Relaxed structures: Sb2S2Te

In Sb2S2Te, every Sb atom was replaced by P, Sc or As. Each began in the structure of Sb2S2Te, and the atoms and the lattice relaxed within its symmetry.

Sb2S2Te (I4/mmm), unstable to distortion according to a learned potential, relaxed in r2SCAN-L (VASP):
{"group": "I4/mmm", "cell": {"a": 4.508, "c": 12.671}, "sites": [["S", "4d", 0, 0.5, 0.25], ["Sb", "4e", 0, 0, 0.3621], ["Te", "2a", 0, 0, 0]]}

P2S2Te (I4/mmm), unstable to distortion according to a learned potential, relaxed in PBEsol (VASP):
{"group": "I4/mmm", "cell": {"a": 4.14, "c": 10.83}, "sites": [["P", "4e", 0, 0, 0.3535], ["S", "4d", 0, 0.5, 0.25], ["Te", "2a", 0, 0, 0]]}

P2S2Te (I4/mmm), unstable to distortion according to a learned potential, relaxed in r2SCAN-L (VASP):
{"group": "I4/mmm", "cell": {"a": 4.219, "c": 11.363}, "sites": [["P", "4e", 0, 0, 0.3465], ["S", "4d", 0, 0.5, 0.25], ["Te", "2a", 0, 0, 0]]}

Sc2S2Te (I4/mmm), unstable to distortion according to a learned potential, relaxed in PBEsol (VASP):
{"group": "I4/mmm", "cell": {"a": 4.202, "c": 12.713}, "sites": [["S", "4d", 0, 0.5, 0.25], ["Sc", "4e", 0, 0, 0.3567], ["Te", "2a", 0, 0, 0]]}

Sc2S2Te (I4/mmm), unstable to distortion according to a learned potential, relaxed in r2SCAN-L (VASP):
{"group": "I4/mmm", "cell": {"a": 4.265, "c": 12.867}, "sites": [["S", "4d", 0, 0.5, 0.25], ["Sc", "4e", 0, 0, 0.3538], ["Te", "2a", 0, 0, 0]]}

As2S2Te (I4/mmm), unstable to distortion according to a learned potential, relaxed in PBEsol (VASP):
{"group": "I4/mmm", "cell": {"a": 4.309, "c": 11.264}, "sites": [["As", "4e", 0, 0, 0.3592], ["S", "4d", 0, 0.5, 0.25], ["Te", "2a", 0, 0, 0]]}

As2S2Te (I4/mmm), unstable to distortion according to a learned potential, relaxed in r2SCAN-L (VASP):
{"group": "I4/mmm", "cell": {"a": 4.371, "c": 11.712}, "sites": [["As", "4e", 0, 0, 0.354], ["S", "4d", 0, 0.5, 0.25], ["Te", "2a", 0, 0, 0]]}

As2S2Te (I4/mmm), held on the lattice of Sb2S2Te, relaxed in r2SCAN (VASP):
{"group": "I4/mmm", "cell": {"a": 4.504, "c": 12.656}, "sites": [["As", "4e", 0, 0, 0.3422], ["S", "4d", 0, 0.5, 0.25], ["Te", "2a", 0, 0, 0]]}

As2S2Te (I4/mmm), held on the lattice of Sb2S2Te, relaxed in PBEsol (VASP):
{"group": "I4/mmm", "cell": {"a": 4.461, "c": 12.355}, "sites": [["As", "4e", 0, 0, 0.347], ["S", "4d", 0, 0.5, 0.25], ["Te", "2a", 0, 0, 0]]}

As2S2Te (I4/mmm), held on the lattice of Sb2S2Te, relaxed in r2SCAN-L (VASP):
{"group": "I4/mmm", "cell": {"a": 4.508, "c": 12.671}, "sites": [["As", "4e", 0, 0, 0.3431], ["S", "4d", 0, 0.5, 0.25], ["Te", "2a", 0, 0, 0]]}
